Crystal record: V3Ru2 (C2/m)

This crystal was built from Mn3Co2 (C2/c) by replacing Mn by V, then replacing Co by Ru.

The DFT code relaxed the cell in r2SCAN, with the DFT code's soft PAW datasets, plane waves to 500 eV, Gaussian smearing of 0.1 eV. A copy was also relaxed with the hybrid HSE06 and PBEsol.

Computing times, on virtual CPUs of a shared AMD EPYC server
Method | k-points | One run
r2SCAN | 8×8×5 | 1.8 min on 1 CPU
PBEsol | 8×8×5 | 71 s on 1 CPU
r2SCAN+rVV10 | 8×8×5 | 71 s on 1 CPU
HSE06 | 8×8×5 | 2.8 min on 8 CPUs
One run is the wall time to compute the 10-atom cell from scratch, at fixed geometry with those k-points, plus any analysis of its bands, orbitals and charges, which differs between methods.

To within 0.02 Å, the relaxed crystal has the higher symmetry R-3m. In a test of crystals so near a higher symmetry, about one in twenty had stopped over 1 meV per atom short of its minimum. HSE06 tends to make a metal's bands too wide and its moments too large, so a GGA is often nearer to measurement. The density of states is a broadened average over interpolated bands, and can be 20% or more from the value at the Fermi level itself.

Method | Formation energy (eV/atom) | Volume per atom (Å³) | Bulk modulus (GPa) | Density of states within 0.4 eV of E_F (states/eV per atom)
r2SCAN | −0.313 | 13.24 | n/a | 0.88
HSE06 | −0.400 | 13.04 | n/a | 0.62
PBEsol | −0.254 | 13.01 | 263 | 0.94

It has no band gap in r2SCAN, and the states at the Fermi level are mainly V d and Ru d. It has none in HSE06 either.

At 0 K, PBEsol finds no imaginary vibration at the zone centre.

The crystal is monoclinic (C2/m). Its 10-atom cell in JSON:
{"lattice_angstrom": [[4.5056, -2.098, 0.1887], [4.5056, 2.098, 0.1887], [-2.2442, 0.0, 6.9111]], "species": ["V", "V", "V", "V", "V", "V", "Ru", "Ru", "Ru", "Ru"], "fractional": [[0.75, 0.25, 0.75], [0.25, 0.75, 0.25], [0.9546, 0.4546, 0.1517], [0.0454, 0.5454, 0.8483], [0.5454, 0.0454, 0.3483], [0.4546, 0.9546, 0.6517], [0.8447, 0.3447, 0.4481], [0.1553, 0.6553, 0.5519], [0.6553, 0.1553, 0.0519], [0.3447, 0.8447, 0.9481]]}